Monoclinic Cd3Zn3Se3Te2S from first principles

Cd3Zn3Se3Te2S was built from CdZnSeTe (R3m; itself made from CdZnTe2 by substitution) by replacing 33.3% of the Te by S in an ordered pattern.

Method
The geometry is from PBEsol (GPAW, 550 eV cutoff) under symmetry constraints. Single-point runs followed with the hybrid HSE06 (VASP). Values from the machine-learned potential PET-OMat-S follow a separate relaxation.

Computing times, on virtual CPUs of a shared server
Method | k-points | One run
PBEsol (GPAW) | 4×4×4 | 4.3 min on 2 CPUs
r2SCAN (GPAW) | 4×4×4 | 9.5 min on 4 CPUs
HSE06 (VASP) | 2×2×2 | not given
PET-OMat-S | n/a | under 1 s on 1 CPU
One run is the wall time to compute the 12-atom cell from scratch, at fixed geometry with those k-points, plus any analysis of its bands, orbitals and charges, which differs between methods.

Spin-orbit coupling is left out of the properties listed below, though the crystal holds Te. The formation energy's elemental references include the S8 molecule.

Properties
Property | PBEsol | HSE06 | PET-OMat-S
Band gap (eV) | 0.84 | 1.95 | n/a
Formation energy (eV/atom) | −0.539 | n/a | −0.589
Volume per atom (Å³) | 26.25 | n/a | 27.95
Bulk modulus (GPa) | n/a | n/a | 46

In PBEsol the gap is direct in this ordered cell; the valence edge is mainly Se p and Te p.

Stability
At 0 K, PET-OMat-S finds no imaginary vibration at the zone centre. Its PBEsol energy of mixing from CdZnSeTe and CdZnSeS in the R3m structure is −3 meV/atom.

Structure
The crystal is monoclinic (Cm). Its primitive cell in extended XYZ format, in Å:
12
Lattice="-2.0903 1.2068 6.8809 -0.0051 -7.2717 0.0039 6.2898 -3.6314 0.0078" pbc="T T T"
Zn 4.219 -4.645 3.417
Zn -0.163 -4.972 3.413
Zn 2.25 -1.299 3.429
Se 4.231 -4.793 0.983
Se -0.028 -4.908 0.979
Se 2.078 -1.2 0.987
Cd 4.187 -7.249 0.093
Cd 4.209 -2.43 6.754
Cd 2.076 -3.641 0.09
S 4.193 -2.421 4.193
Te -0.002 -2.446 4.205
Te 2.112 -6.047 4.208